Relaxed structures: SrYF5

In SrYF5, a fraction x of the Sr atoms was replaced by Ba. Every composition used one cell of 14 atoms with 2 of these sites, and the atoms and the lattice relaxed.

SrYF5 (C2/m), relaxed in HSE06 (VASP):
{"group": "C2/m", "cell": {"a": 8.4, "b": 8.985, "c": 4.295, "beta": 120.74}, "sites": [["F", "2d", 0, 0.5, 0.5], ["F", "4g", 0, 0.2616, 0], ["F", "4i", 0.1965, 0, 0.6966], ["Sr", "2a", 0, 0, 0], ["Y", "2b", 0, 0.5, 0]]}

SrYF5 (started in C2/m), relaxed in PBEsol (VASP):
{"group": "Immm", "cell": {"a": 4.278, "b": 7.141, "c": 8.942}, "sites": [["F", "2d", 0, 0.5, 0], ["F", "4h", 0, 0.3056, 0.5], ["F", "4i", 0, 0, 0.2613], ["Sr", "2a", 0, 0, 0], ["Y", "2c", 0, 0, 0.5]]}

SrYF5 (started in C2/m), relaxed in r2SCAN (VASP):
{"group": "Immm", "cell": {"a": 4.298, "b": 7.154, "c": 8.99}, "sites": [["F", "2d", 0, 0.5, 0], ["F", "4h", 0, 0.3061, 0.5], ["F", "4i", 0, 0, 0.2615], ["Sr", "2a", 0, 0, 0], ["Y", "2c", 0, 0, 0.5]]}

BaSrY2F10 (C2/m), relaxed in PBEsol (VASP):
{"group": "C2/m", "cell": {"a": 8.427, "b": 9.108, "c": 8.426, "beta": 119.14}, "sites": [["Ba", "2a", 0, 0, 0], ["F", "4g", 0, 0.268, 0], ["F", "4h", 0, 0.2355, 0.5], ["F", "4i", 0.1255, 0.5, 0.8274], ["F", "4i", 0.1726, 0, 0.3745], ["F", "4i", 0.2177, 0, 0.7823], ["Sr", "2d", 0, 0.5, 0.5], ["Y", "2b", 0, 0.5, 0], ["Y", "2c", 0, 0, 0.5]]}

BaSrY2F10 (C2/m), relaxed in r2SCAN (VASP):
{"group": "C2/m", "cell": {"a": 8.464, "b": 9.167, "c": 8.464, "beta": 119.1}, "sites": [["Ba", "2a", 0, 0, 0], ["F", "4g", 0, 0.2687, 0], ["F", "4h", 0, 0.2353, 0.5], ["F", "4i", 0.1246, 0.5, 0.8268], ["F", "4i", 0.1732, 0, 0.3754], ["F", "4i", 0.2168, 0, 0.7831], ["Sr", "2d", 0, 0.5, 0.5], ["Y", "2b", 0, 0.5, 0], ["Y", "2c", 0, 0, 0.5]]}

BaYF5 (Immm), relaxed in HSE06 (VASP):
{"group": "Immm", "cell": {"a": 4.378, "b": 7.469, "c": 9.307}, "sites": [["Ba", "2a", 0, 0, 0], ["F", "2d", 0, 0.5, 0], ["F", "4h", 0, 0.2933, 0.5], ["F", "4i", 0, 0, 0.2704], ["Y", "2c", 0, 0, 0.5]]}

BaYF5 (Immm), relaxed in PBEsol (VASP):
{"group": "Immm", "cell": {"a": 4.357, "b": 7.374, "c": 9.249}, "sites": [["Ba", "2a", 0, 0, 0], ["F", "2d", 0, 0.5, 0], ["F", "4h", 0, 0.2959, 0.5], ["F", "4i", 0, 0, 0.2696], ["Y", "2c", 0, 0, 0.5]]}

BaYF5 (Immm), relaxed in r2SCAN (VASP):
{"group": "Immm", "cell": {"a": 4.388, "b": 7.403, "c": 9.32}, "sites": [["Ba", "2a", 0, 0, 0], ["F", "2d", 0, 0.5, 0], ["F", "4h", 0, 0.2956, 0.5], ["F", "4i", 0, 0, 0.2704], ["Y", "2c", 0, 0, 0.5]]}
